Relaxed structures: CuF2

Superlattices of CuF2 and CoF2 were built with (001) interfaces. Each has n planes of Cu and then n of Co, and n was varied. Each stands free: its atoms and lattice relaxed, so the two kinds of layer share one in-plane lattice. The two pure crystals are given unstrained, in the same structure.

CoCuF4 (Cmmm), 1 + 1 superlattice, spin-polarized, unstable to distortion according to a learned potential, relaxed in PBEsol (VASP):
{"group": "Cmmm", "cell": {"a": 6.49, "b": 6.609, "c": 3.16}, "sites": [["Co", "2a", 0, 0, 0], ["Cu", "2c", 0, 0.5, 0.5], ["F", "4g", 0.2044, 0.5, 0], ["F", "4j", 0, 0.1922, 0.5]]}

CoCuF4 (P-421m), 2 + 2 superlattice, spin-polarized, relaxed in PBEsol (VASP):
{"group": "P-42_1m", "cell": {"a": 4.597, "c": 6.379}, "sites": [["Co", "2c", 0, 0.5, 0.3726], ["Cu", "2c", 0, 0.5, 0.8714], ["F", "4e", 0.1976, 0.6976, 0.1321], ["F", "4e", 0.2012, 0.7012, 0.6146]]}

CoF2 (P42/mnm), spin-polarized, relaxed in r2SCAN (VASP):
{"group": "P4_2/mnm", "cell": {"a": 4.648, "c": 3.202}, "sites": [["Co", "2a", 0, 0, 0], ["F", "4f", 0.1959, 0.8041, 0.5]]}
